Sc4InGaS2 (P-3m1)

This crystal was derived from Sc2InSe (P63/mmc) by replacing Se by S, then making a 2 + 2 superlattice of In and Ga (0001) planes (on the ordered crystal's own axes).

VASP relaxed the cell in r2SCAN, with PBE PAW potentials (S, Sc_sv, Ga_d, In_d), a 450 eV cutoff, Gaussian smearing of 0.1 eV. That geometry also served for the hybrid HSE06 (VASP). A copy was also relaxed with PBEsol (Quantum ESPRESSO).

Computing times, on virtual CPUs of a shared Intel Xeon server
Method | k-points | One run
r2SCAN (VASP) | 10×10×1 | not given
r2SCAN (GPAW) | 10×10×1 | 26 min on 8 CPUs
PBEsol (Quantum ESPRESSO) | 10×10×1 | not given
v2-sregTM (VASP) | 10×10×1 | not given
rSCAN (VASP) | 10×10×1 | not given
HSE06 (VASP) | 10×10×1 | not given
One run is the wall time to compute the 16-atom cell from scratch, at fixed geometry with those k-points, plus any analysis of its bands, orbitals and charges, which differs between methods. HSE06 (VASP) takes its exact exchange from every second k-point along each axis.

The formation energy's elemental references include the S8 molecule. HSE06 tends to make a metal's bands too wide and its moments too large, so a GGA is often nearer to measurement. The density of states is a broadened average over interpolated bands, and can be 20% or more from the value at the Fermi level itself. The k-mesh alone can make changes of about 3% in the density of states, so its trend here is hardly resolved.

The crystal is trigonal (P-3m1). Its primitive cell in POSCAR format:
Sc4InGaS2
1.0
3.5695 0 0
-1.7847 3.0913 0
0 0 29.3288
Sc S Ga In
8 4 2 2
Direct
0.3333 0.6667 0.3026
0.3333 0.6667 0.801
0.6667 0.3333 0.1974
0.6667 0.3333 0.699
0.6667 0.3333 0.0609
0.6667 0.3333 0.5428
0.3333 0.6667 0.4391
0.3333 0.6667 0.9572
0 0 0.0087
0 0 0.4913
0 0 0.25
0 0 0.75
0.3333 0.6667 0.1293
0.6667 0.3333 0.3707
0.3333 0.6667 0.6208
0.6667 0.3333 0.8792

At 0 K, the machine-learned potential SevenNet-l3i5 finds no imaginary vibration in a supercell of 64 atoms.

Property | Method and value
Formation energy (eV/atom) | r2SCAN gives −1.336, PBEsol gives −1.277
Volume per atom (Å³) | r2SCAN gives 20.23, PBEsol gives 19.51
Density of states within 0.4 eV of E_F (states/eV per atom) | r2SCAN gives 0.51, HSE06 gives 0.41, PBEsol gives 0.54

It has no band gap in r2SCAN, and the states at the Fermi level are mainly Sc d. It has none in HSE06 either.